Tetragonal ZrPbGeSiO8 from first principles

This crystal was modelled from Sn2GeSiO8 (I-4; itself made from HfGeO4 by substitution) by replacing Sn by Zr, then replacing 50% of the Zr by Pb in an ordered pattern.

We optimised the atoms and lattice with plane-wave PBEsol in VASP, keeping the symmetry. We then ran the hybrid B3LYP (VASP) on the result. For comparison we relaxed it with the machine-learned potential MACE-MPA-0+D3(BJ).

Computing times, on virtual CPUs of a shared server
Method | k-points | Work | Runs | Total CPU time
PBEsol (VASP) | 6×6×6 | 3 cells of 12 atoms, relaxed | 35 | 44 min
r2SCAN (VASP) | 6×6×6 | 3 cells of 12 atoms, relaxed | 11 | 40 min
B3LYP (VASP) | 3×3×3 | 3 cells of 12 atoms, fixed geometry | 3 | 32 min
MACE-MPA-0+D3(BJ) | n/a | 3 cells of 12 atoms, relaxed, some with phonons and elastic constants | 121 | 2.2 min
This crystal was computed as one of a series. A total includes any relaxation, mostly from another method's geometry, and further runs for band edges, spin states, other properties or references, whose cells and meshes can differ.

Spin-orbit coupling is left out of the properties listed below, though the crystal holds Pb.

The crystal is tetragonal (I-4). Its primitive cell in fractional coordinates:
a, b, c = 4.825, 4.825, 6.421 Å; α, β, γ = 67.93°, 67.93°, 90°
O 0.1487 0.0699 0.3506
O 0.8108 0.9215 0.833
O 0.3562 0.2455 0.833
O 0.5008 0.5795 0.3506
O 0.7545 0.1892 0.167
O 0.9301 0.4992 0.6494
O 0.4205 0.8513 0.6494
O 0.0785 0.6438 0.167
Si 0.25 0.75 0.5
Ge 0 0 0
Pb 0.5 0.5 0
Zr 0.75 0.25 0.5

Band gap (eV): PBEsol gives 1.40, B3LYP gives 3.19
Formation energy (eV/atom): PBEsol gives −2.247, MACE-MPA-0+D3(BJ) gives −2.340
Volume per atom (Å³): PBEsol gives 10.55, MACE-MPA-0+D3(BJ) gives 10.81
Bulk modulus (GPa): MACE-MPA-0+D3(BJ) gives 183

In PBEsol the gap is nearly direct; the valence edge is mainly O p; the conduction edge is mainly Pb s and O p.

At 0 K, MACE-MPA-0+D3(BJ) finds no imaginary vibration in a supercell of 48 atoms. Its PBEsol energy of mixing from Zr2GeSiO8 and Pb2GeSiO8 in the I-4 structure is −5 meV/atom.